Relaxed structures: InGaO3

In InGaO3, every In atom was replaced by Al or Sc. Each began in the structure of InGaO3, and the atoms and the lattice relaxed within its symmetry.

InGaO3 (R3c), relaxed in PBE (Quantum ESPRESSO):
{"group": "R3c", "cell": {"a": 5.318, "c": 14.009}, "sites": [["Ga", "6a", 0, 0, 0.145], ["In", "6a", 0, 0, 0.3626], ["O", "18b", 0.0182, 0.3865, 0.9141]]}

ScGaO3 (R3c), held on the lattice of InGaO3, relaxed in PBE (Quantum ESPRESSO):
{"group": "R3c", "cell": {"a": 5.318, "c": 14.009}, "sites": [["Ga", "6a", 0, 0, 0.1425], ["O", "18b", 0.0198, 0.3112, 0.2502], ["Sc", "6a", 0, 0, 0.3568]]}
